Relaxed structures: Hf3S4Te2

One point defect at a time was put into Hf3S4Te2: Hf vacancy (site 1 of 3); Hf vacancy (site 2 of 3); Hf vacancy (site 3 of 3). The perfect cell has 36 atoms. Its lattice was held, and the atoms relaxed.

A neutral Hf vacancy (site 1 of 3) in Hf3S4Te2 (P3m1), 36-atom cell, relaxed in r2SCAN+D3(BJ) (doubtful: the cell, or its vacuum, may be too small for this result):
{"group": "P3m1", "cell": {"a": 7.459, "c": 18.669}, "sites": [["Hf", "1a", 0, 0, 0.3284], ["Hf", "1a", 0, 0, 0.6745], ["Hf", "3d", 0.0003, 0.5002, 0.6743], ["Hf", "3d", 0.0005, 0.5003, 0.3292], ["Hf", "3d", 0.0114, 0.5057, 0.9668], ["S", "1b", "1/3", "2/3", 0.7481], ["S", "1c", "2/3", "1/3", 0.2602], ["S", "1c", "2/3", "1/3", 0.5993], ["S", "1c", "2/3", "1/3", 0.9032], ["S", "3d", 0.1627, 0.3254, 0.9096], ["S", "3d", 0.1666, 0.3332, 0.5993], ["S", "3d", 0.1669, 0.3337, 0.258], ["S", "3d", 0.3332, 0.1666, 0.748], ["Te", "1b", "1/3", "2/3", 0.0775], ["Te", "1b", "1/3", "2/3", 0.431], ["Te", "3d", 0.3326, 0.1663, 0.4307], ["Te", "3d", 0.3937, 0.1969, 0.0836]]}

A neutral Hf vacancy (site 1 of 3) in Hf3S4Te2 (P3m1), 36-atom cell, relaxed in rVV10 (doubtful: the cell, or its vacuum, may be too small for this result):
{"group": "P3m1", "cell": {"a": 7.538, "c": 18.627}, "sites": [["Hf", "1a", 0, 0, 0.3273], ["Hf", "1a", 0, 0, 0.675], ["Hf", "3d", 0.0004, 0.5002, 0.6747], ["Hf", "3d", 0.0005, 0.5003, 0.3283], ["Hf", "3d", 0.0106, 0.5053, 0.9666], ["S", "1b", "1/3", "2/3", 0.7493], ["S", "1c", "2/3", "1/3", 0.2589], ["S", "1c", "2/3", "1/3", 0.5983], ["S", "1c", "2/3", "1/3", 0.902], ["S", "3d", 0.164, 0.328, 0.9077], ["S", "3d", 0.1665, 0.3331, 0.5983], ["S", "3d", 0.1669, 0.3338, 0.2564], ["S", "3d", 0.3332, 0.1666, 0.7494], ["Te", "1b", "1/3", "2/3", 0.0804], ["Te", "1b", "1/3", "2/3", 0.4328], ["Te", "3d", 0.3325, 0.1662, 0.4324], ["Te", "3d", 0.3804, 0.1902, 0.085]]}

A neutral Hf vacancy (site 2 of 3) in Hf3S4Te2 (P3m1), 36-atom cell, relaxed in r2SCAN+D3(BJ) (doubtful: the cell, or its vacuum, may be too small for this result):
35
Lattice="3.7296 -6.4598 0 -7.4591 0 0 0 0 -18.6686" pbc="T T T"
Hf -4 -4.167 -18.412
Hf -0.248 -4.177 -18.411
Hf -5.849 -0.958 -18.419
Hf -2.111 -0.95 -18.374
S -2.141 -5.242 -17.157
S 1.601 -5.251 -17.05
S -3.992 -2.024 -17.059
S -0.239 -2.029 -17.067
S -1.229 -6.118 -14.374
S -1.335 -4.047 -14.047
S -6.918 -0.159 -13.908
S -5.337 -3.324 -13.764
Hf -3.53 -4.387 -12.344
Hf -5.339 -1.302 -12.157
Hf 0.384 -4.289 -12.12
S -3.284 -2.23 -11.283
S 2.186 -5.622 -11.229
S -1.564 -5.503 -10.995
S 0.269 -2.252 -10.948
Te -3.704 -6.449 -7.936
Te -5.549 -3.23 -7.935
Te -1.841 -3.22 -7.938
Te -3.688 0 -7.938
Hf 0.021 -4.295 -6.055
Hf -5.573 -1.065 -6.051
Hf -3.705 -4.297 -6.031
Hf -1.841 -1.067 -6.037
S -1.839 -5.373 -4.725
S 1.88 -5.369 -4.724
S -3.712 -2.138 -4.722
S 0.023 -2.144 -4.729
Te -0.232 -6.338 -1.622
Te 3.472 -6.34 -1.623
Te -2.114 -3.096 -1.621
Te 1.618 -3.105 -1.642

A neutral Hf vacancy (site 2 of 3) in Hf3S4Te2 (P3m1), 36-atom cell, relaxed in rVV10 (doubtful: the cell, or its vacuum, may be too small for this result):
35
Lattice="3.769 -6.5281 0 -7.538 0 0 0 0 -18.6265" pbc="T T T"
Hf -5.92 -0.964 -18.356
Hf -4.057 -4.202 -18.349
Hf -0.259 -4.217 -18.346
Hf -2.14 -0.956 -18.302
S -2.178 -5.29 -17.099
S 1.607 -5.301 -16.968
S -4.045 -2.039 -16.979
S -0.25 -2.046 -16.986
S -1.212 -6.209 -14.371
S -1.324 -4.092 -14.04
S -6.979 -0.172 -13.906
S -5.379 -3.362 -13.765
Hf -3.561 -4.435 -12.333
Hf 0.395 -4.336 -12.094
Hf -5.382 -1.318 -12.129
S 2.221 -5.696 -11.206
S -3.303 -2.258 -11.248
S -1.569 -5.565 -10.954
S 0.269 -2.272 -10.915
Te -3.746 -6.516 -7.958
Te -5.606 -3.266 -7.956
Te -1.864 -3.253 -7.96
Te -3.725 -0.003 -7.959
Hf -3.747 -4.342 -6.012
Hf 0.017 -4.34 -6.042
Hf -5.636 -1.075 -6.038
Hf -1.863 -1.077 -6.018
S -1.861 -5.43 -4.695
S 1.896 -5.425 -4.694
S -3.756 -2.16 -4.692
S 0.021 -2.166 -4.701
Te 1.626 -3.133 -1.659
Te -0.242 -6.4 -1.635
Te 3.499 -6.404 -1.637
Te -2.144 -3.122 -1.634

A neutral Hf vacancy (site 3 of 3) in Hf3S4Te2 (P3m1), 36-atom cell, relaxed in r2SCAN+D3(BJ) (doubtful: the cell, or its vacuum, may be too small for this result):
{"group": "P3m1", "cell": {"a": 7.459, "c": 18.669}, "sites": [["Hf", "1a", 0, 0, 0.6767], ["Hf", "1a", 0, 0, 0.981], ["Hf", "3d", 0.0002, 0.5001, 0.9815], ["Hf", "3d", 0.0002, 0.5001, 0.6779], ["Hf", "3d", 0.0112, 0.5056, 0.311], ["S", "1b", "1/3", "2/3", 0.7523], ["S", "1c", "2/3", "1/3", 0.2467], ["S", "1c", "2/3", "1/3", 0.6047], ["S", "1c", "2/3", "1/3", 0.9111], ["S", "3d", 0.1631, 0.3263, 0.2528], ["S", "3d", 0.1668, 0.3336, 0.9109], ["S", "3d", 0.1671, 0.3341, 0.6027], ["S", "3d", 0.3321, 0.1661, 0.7519], ["Te", "1b", "1/3", "2/3", 0.0839], ["Te", "1b", "1/3", "2/3", 0.4212], ["Te", "3d", 0.3324, 0.1662, 0.0833], ["Te", "3d", 0.3917, 0.1958, 0.4271]]}

A neutral Hf vacancy (site 3 of 3) in Hf3S4Te2 (P3m1), 36-atom cell, relaxed in rVV10 (doubtful: the cell, or its vacuum, may be too small for this result):
{"group": "P3m1", "cell": {"a": 7.538, "c": 18.627}, "sites": [["Hf", "1a", 0, 0, 0.6763], ["Hf", "1a", 0, 0, 0.98], ["Hf", "3d", 0.0001, 0.5, 0.6777], ["Hf", "3d", 0.0003, 0.5001, 0.9805], ["Hf", "3d", 0.0105, 0.5053, 0.3115], ["S", "1b", "1/3", "2/3", 0.7535], ["S", "1c", "2/3", "1/3", 0.2459], ["S", "1c", "2/3", "1/3", 0.6037], ["S", "1c", "2/3", "1/3", 0.9095], ["S", "3d", 0.1644, 0.3288, 0.2513], ["S", "3d", 0.1668, 0.3336, 0.9093], ["S", "3d", 0.1671, 0.3343, 0.6014], ["S", "3d", 0.3318, 0.1659, 0.753], ["Te", "1b", "1/3", "2/3", 0.0857], ["Te", "1b", "1/3", "2/3", 0.4244], ["Te", "3d", 0.3323, 0.1661, 0.0851], ["Te", "3d", 0.3789, 0.1894, 0.4289]]}
